Relaxed structures: TiTaNbMo3

In TiTaNbMo3, every Ti atom was replaced by Ag, Hf or W. Each began in the structure of TiTaNbMo3, and the atoms and the lattice relaxed within its symmetry.

TiTaNbMo3 (Cmm2), relaxed in PBEsol (our DFT code):
{"group": "Cmm2", "cell": {"a": 3.189, "b": 4.569, "c": 13.201}, "sites": [["Mo", "2a", 0, 0, 0.0048], ["Mo", "2a", 0, 0, 0.3288], ["Mo", "2a", 0, 0, 0.6664], ["Nb", "2b", 0, 0.5, 0.8363], ["Ta", "2b", 0, 0.5, 0.4971], ["Ti", "2b", 0, 0.5, 0.1666]]}

TiTaNbMo3 (Cmm2), relaxed in vdW-DF3-opt2 (Quantum ESPRESSO):
{"group": "Cmm2", "cell": {"a": 3.206, "b": 4.594, "c": 13.258}, "sites": [["Mo", "2a", 0, 0, 0.0049], ["Mo", "2a", 0, 0, 0.3287], ["Mo", "2a", 0, 0, 0.6663], ["Nb", "2b", 0, 0.5, 0.8363], ["Ta", "2b", 0, 0.5, 0.497], ["Ti", "2b", 0, 0.5, 0.1667]]}

TiTaNbMo3 (Cmm2), relaxed in rev-vdW-DF2 (VASP):
{"group": "Cmm2", "cell": {"a": 3.209, "b": 4.596, "c": 13.267}, "sites": [["Mo", "2a", 0, 0, 0.0049], ["Mo", "2a", 0, 0, 0.3287], ["Mo", "2a", 0, 0, 0.6664], ["Nb", "2b", 0, 0.5, 0.8364], ["Ta", "2b", 0, 0.5, 0.4971], ["Ti", "2b", 0, 0.5, 0.1666]]}

TiTaNbMo3 (Cmm2), relaxed in r2SCAN+rVV10 (our DFT code):
{"group": "Cmm2", "cell": {"a": 3.207, "b": 4.6, "c": 13.235}, "sites": [["Mo", "2a", 0, 0, 0.0046], ["Mo", "2a", 0, 0, 0.3294], ["Mo", "2a", 0, 0, 0.666], ["Nb", "2b", 0, 0.5, 0.8361], ["Ta", "2b", 0, 0.5, 0.4971], ["Ti", "2b", 0, 0.5, 0.1668]]}

TiTaNbMo3 (Cmm2), relaxed in HSE06 (our DFT code):
{"group": "Cmm2", "cell": {"a": 3.202, "b": 4.623, "c": 13.158}, "sites": [["Mo", "2a", 0, 0, 0.004], ["Mo", "2a", 0, 0, 0.3295], ["Mo", "2a", 0, 0, 0.6666], ["Nb", "2b", 0, 0.5, 0.836], ["Ta", "2b", 0, 0.5, 0.4974], ["Ti", "2b", 0, 0.5, 0.1666]]}

TiTaNbMo3 (Cmm2), relaxed in HSE03 (our DFT code):
{"group": "Cmm2", "cell": {"a": 3.203, "b": 4.615, "c": 13.19}, "sites": [["Mo", "2a", 0, 0, 0.0041], ["Mo", "2a", 0, 0, 0.3294], ["Mo", "2a", 0, 0, 0.6666], ["Nb", "2b", 0, 0.5, 0.836], ["Ta", "2b", 0, 0.5, 0.4973], ["Ti", "2b", 0, 0.5, 0.1666]]}

AgTaNbMo3 (Cmm2), relaxed in r2SCAN (our DFT code):
{"group": "Cmm2", "cell": {"a": 3.228, "b": 4.444, "c": 13.881}, "sites": [["Ag", "2b", 0, 0.5, 0.1669], ["Mo", "2a", 0, 0, 0.3375], ["Mo", "2a", 0, 0, 0.666], ["Mo", "2a", 0, 0, 0.9965], ["Nb", "2b", 0, 0.5, 0.8324], ["Ta", "2b", 0, 0.5, 0.5008]]}

AgTaNbMo3 (Cmm2), relaxed in PBEsol (our DFT code):
{"group": "Cmm2", "cell": {"a": 3.207, "b": 4.412, "c": 13.756}, "sites": [["Ag", "2b", 0, 0.5, 0.1668], ["Mo", "2a", 0, 0, 0.3366], ["Mo", "2a", 0, 0, 0.6663], ["Mo", "2a", 0, 0, 0.997], ["Nb", "2b", 0, 0.5, 0.8327], ["Ta", "2b", 0, 0.5, 0.5007]]}

AgTaNbMo3 (Cmm2), relaxed in HSE06 (our DFT code):
{"group": "Cmm2", "cell": {"a": 3.207, "b": 4.428, "c": 13.906}, "sites": [["Ag", "2b", 0, 0.5, 0.1667], ["Mo", "2a", 0, 0, 0.3379], ["Mo", "2a", 0, 0, 0.6665], ["Mo", "2a", 0, 0, 0.9956], ["Nb", "2b", 0, 0.5, 0.8321], ["Ta", "2b", 0, 0.5, 0.5013]]}

AgTaNbMo3 (Cmm2), relaxed in HSE03 (our DFT code):
{"group": "Cmm2", "cell": {"a": 3.209, "b": 4.437, "c": 13.891}, "sites": [["Ag", "2b", 0, 0.5, 0.1667], ["Mo", "2a", 0, 0, 0.3382], ["Mo", "2a", 0, 0, 0.6665], ["Mo", "2a", 0, 0, 0.9952], ["Nb", "2b", 0, 0.5, 0.832], ["Ta", "2b", 0, 0.5, 0.5014]]}

HfTaNbMo3 (Cmm2), relaxed in PBEsol (our DFT code):
{"group": "Cmm2", "cell": {"a": 3.218, "b": 4.669, "c": 13.378}, "sites": [["Hf", "2b", 0, 0.5, 0.1666], ["Mo", "2a", 0, 0, 0.3393], ["Mo", "2a", 0, 0, 0.6664], ["Mo", "2a", 0, 0, 0.9941], ["Nb", "2b", 0, 0.5, 0.8313], ["Ta", "2b", 0, 0.5, 0.5022]]}

HfTaNbMo3 (Cmm2), relaxed in HSE06 (our DFT code):
{"group": "Cmm2", "cell": {"a": 3.238, "b": 4.755, "c": 13.291}, "sites": [["Hf", "2b", 0, 0.5, 0.1665], ["Mo", "2a", 0, 0, 0.3405], ["Mo", "2a", 0, 0, 0.6668], ["Mo", "2a", 0, 0, 0.9925], ["Nb", "2b", 0, 0.5, 0.8312], ["Ta", "2b", 0, 0.5, 0.5024]]}

HfTaNbMo3 (Cmm2), relaxed in HSE03 (our DFT code):
{"group": "Cmm2", "cell": {"a": 3.238, "b": 4.746, "c": 13.323}, "sites": [["Hf", "2b", 0, 0.5, 0.1665], ["Mo", "2a", 0, 0, 0.3405], ["Mo", "2a", 0, 0, 0.6668], ["Mo", "2a", 0, 0, 0.9926], ["Nb", "2b", 0, 0.5, 0.8311], ["Ta", "2b", 0, 0.5, 0.5024]]}

WTaNbMo3 (Cmm2), relaxed in r2SCAN (our DFT code):
{"group": "Cmm2", "cell": {"a": 3.2, "b": 4.556, "c": 13.477}, "sites": [["Mo", "2a", 0, 0, 0.005], ["Mo", "2a", 0, 0, 0.329], ["Mo", "2a", 0, 0, 0.666], ["Nb", "2b", 0, 0.5, 0.8351], ["Ta", "2b", 0, 0.5, 0.498], ["W", "2b", 0, 0.5, 0.1669]]}

WTaNbMo3 (Cmm2), relaxed in PBEsol (our DFT code):
{"group": "Cmm2", "cell": {"a": 3.176, "b": 4.525, "c": 13.398}, "sites": [["Mo", "2a", 0, 0, 0.0044], ["Mo", "2a", 0, 0, 0.3293], ["Mo", "2a", 0, 0, 0.6664], ["Nb", "2b", 0, 0.5, 0.835], ["Ta", "2b", 0, 0.5, 0.4982], ["W", "2b", 0, 0.5, 0.1667]]}

WTaNbMo3 (Cmm2), relaxed in vdW-DF3-opt2 (Quantum ESPRESSO):
{"group": "Cmm2", "cell": {"a": 3.192, "b": 4.548, "c": 13.466}, "sites": [["Mo", "2a", 0, 0, 0.0044], ["Mo", "2a", 0, 0, 0.3293], ["Mo", "2a", 0, 0, 0.6663], ["Nb", "2b", 0, 0.5, 0.835], ["Ta", "2b", 0, 0.5, 0.4982], ["W", "2b", 0, 0.5, 0.1668]]}

WTaNbMo3 (Cmm2), relaxed in rev-vdW-DF2 (VASP):
{"group": "Cmm2", "cell": {"a": 3.195, "b": 4.552, "c": 13.471}, "sites": [["Mo", "2a", 0, 0, 0.0043], ["Mo", "2a", 0, 0, 0.3293], ["Mo", "2a", 0, 0, 0.6665], ["Nb", "2b", 0, 0.5, 0.835], ["Ta", "2b", 0, 0.5, 0.4983], ["W", "2b", 0, 0.5, 0.1667]]}

WTaNbMo3 (Cmm2), relaxed in r2SCAN+rVV10 (our DFT code):
{"group": "Cmm2", "cell": {"a": 3.191, "b": 4.543, "c": 13.449}, "sites": [["Mo", "2a", 0, 0, 0.0049], ["Mo", "2a", 0, 0, 0.3291], ["Mo", "2a", 0, 0, 0.666], ["Nb", "2b", 0, 0.5, 0.835], ["Ta", "2b", 0, 0.5, 0.498], ["W", "2b", 0, 0.5, 0.1669]]}

WTaNbMo3 (Cmm2), relaxed in HSE06 (our DFT code):
{"group": "Cmm2", "cell": {"a": 3.18, "b": 4.561, "c": 13.396}, "sites": [["Mo", "2a", 0, 0, 0.0044], ["Mo", "2a", 0, 0, 0.3292], ["Mo", "2a", 0, 0, 0.6665], ["Nb", "2b", 0, 0.5, 0.8345], ["Ta", "2b", 0, 0.5, 0.4987], ["W", "2b", 0, 0.5, 0.1667]]}

WTaNbMo3 (Cmm2), relaxed in HSE03 (our DFT code):
{"group": "Cmm2", "cell": {"a": 3.184, "b": 4.548, "c": 13.434}, "sites": [["Mo", "2a", 0, 0, 0.0046], ["Mo", "2a", 0, 0, 0.3291], ["Mo", "2a", 0, 0, 0.6664], ["Nb", "2b", 0, 0.5, 0.8348], ["Ta", "2b", 0, 0.5, 0.4985], ["W", "2b", 0, 0.5, 0.1667]]}

HfTaNbMo3 (Cmm2), held on the lattice of TiTaNbMo3, relaxed in r2SCAN (our DFT code):
{"group": "Cmm2", "cell": {"a": 3.216, "b": 4.615, "c": 13.261}, "sites": [["Hf", "2b", 0, 0.5, 0.1667], ["Mo", "2a", 0, 0, 0.3387], ["Mo", "2a", 0, 0, 0.6663], ["Mo", "2a", 0, 0, 0.9949], ["Nb", "2b", 0, 0.5, 0.8316], ["Ta", "2b", 0, 0.5, 0.5018]]}

HfTaNbMo3 (Cmm2), held on the lattice of TiTaNbMo3, relaxed in PBEsol (our DFT code):
{"group": "Cmm2", "cell": {"a": 3.189, "b": 4.569, "c": 13.201}, "sites": [["Hf", "2b", 0, 0.5, 0.1666], ["Mo", "2a", 0, 0, 0.3382], ["Mo", "2a", 0, 0, 0.6666], ["Mo", "2a", 0, 0, 0.9951], ["Nb", "2b", 0, 0.5, 0.8317], ["Ta", "2b", 0, 0.5, 0.5018]]}

HfTaNbMo3 (Cmm2), held on the lattice of TiTaNbMo3, relaxed in HSE06 (our DFT code):
{"group": "Cmm2", "cell": {"a": 3.202, "b": 4.619, "c": 13.165}, "sites": [["Hf", "2b", 0, 0.5, 0.1666], ["Mo", "2a", 0, 0, 0.3392], ["Mo", "2a", 0, 0, 0.6668], ["Mo", "2a", 0, 0, 0.9939], ["Nb", "2b", 0, 0.5, 0.8314], ["Ta", "2b", 0, 0.5, 0.5021]]}

HfTaNbMo3 (Cmm2), held on the lattice of TiTaNbMo3, relaxed in HSE03 (our DFT code):
{"group": "Cmm2", "cell": {"a": 3.203, "b": 4.612, "c": 13.196}, "sites": [["Hf", "2b", 0, 0.5, 0.1666], ["Mo", "2a", 0, 0, 0.3391], ["Mo", "2a", 0, 0, 0.6668], ["Mo", "2a", 0, 0, 0.994], ["Nb", "2b", 0, 0.5, 0.8313], ["Ta", "2b", 0, 0.5, 0.5021]]}
